Relaxed structures: Cu3In2AlO6

A uniaxial stress strained Cu3In2AlO6 along [100]. Positive strain is tensile. Indices refer to the conventional cell of the ordered crystal (C2/m). The atoms and the rest of the lattice relaxed, so that the only stress is the imposed one.

Cu3In2AlO6 (C2/m), -1% uniaxial strain along [100], relaxed in PBEsol (VASP):
{"group": "C2/m", "cell": {"a": 11.462, "b": 3.147, "c": 9.465, "beta": 119.33}, "sites": [["Al", "2d", 0, 0.5, 0.5], ["Cu", "2b", 0, 0.5, 0], ["Cu", "4i", 0.1799, 0, 0.363], ["In", "4i", 0.1619, 0, 0.8229], ["O", "4i", 0.0339, 0, 0.394], ["O", "4i", 0.1397, 0.5, 0.963], ["O", "4i", 0.1775, 0.5, 0.6767]]}

Cu3In2AlO6 (C2/m), +1% uniaxial strain along [100], relaxed in PBEsol (VASP):
{"group": "C2/m", "cell": {"a": 11.694, "b": 3.127, "c": 9.34, "beta": 118.9}, "sites": [["Al", "2d", 0, 0.5, 0.5], ["Cu", "2b", 0, 0.5, 0], ["Cu", "4i", 0.1796, 0, 0.3632], ["In", "4i", 0.162, 0, 0.8232], ["O", "4i", 0.0323, 0, 0.3901], ["O", "4i", 0.1409, 0.5, 0.9677], ["O", "4i", 0.1767, 0.5, 0.673]]}

Cu3In2AlO6 (C2/m), +2% uniaxial strain along [100], relaxed in PBEsol (VASP):
{"group": "C2/m", "cell": {"a": 11.81, "b": 3.117, "c": 9.288, "beta": 118.79}, "sites": [["Al", "2d", 0, 0.5, 0.5], ["Cu", "2b", 0, 0.5, 0], ["Cu", "4i", 0.1795, 0, 0.3632], ["In", "4i", 0.1619, 0, 0.8233], ["O", "4i", 0.0317, 0, 0.3886], ["O", "4i", 0.1413, 0.5, 0.9698], ["O", "4i", 0.1764, 0.5, 0.6715]]}

Cu3In2AlO6 (C2/m), +2% uniaxial strain along [100], other dimensions held, relaxed in PBEsol (VASP):
{"group": "C2/m", "cell": {"a": 11.809, "b": 3.137, "c": 9.444, "beta": 119.56}, "sites": [["Al", "2d", 0, 0.5, 0.5], ["Cu", "2b", 0, 0.5, 0], ["Cu", "4i", 0.1799, 0, 0.3638], ["In", "4i", 0.162, 0, 0.8233], ["O", "4i", 0.0328, 0, 0.3911], ["O", "4i", 0.1398, 0.5, 0.9665], ["O", "4i", 0.1774, 0.5, 0.6742]]}
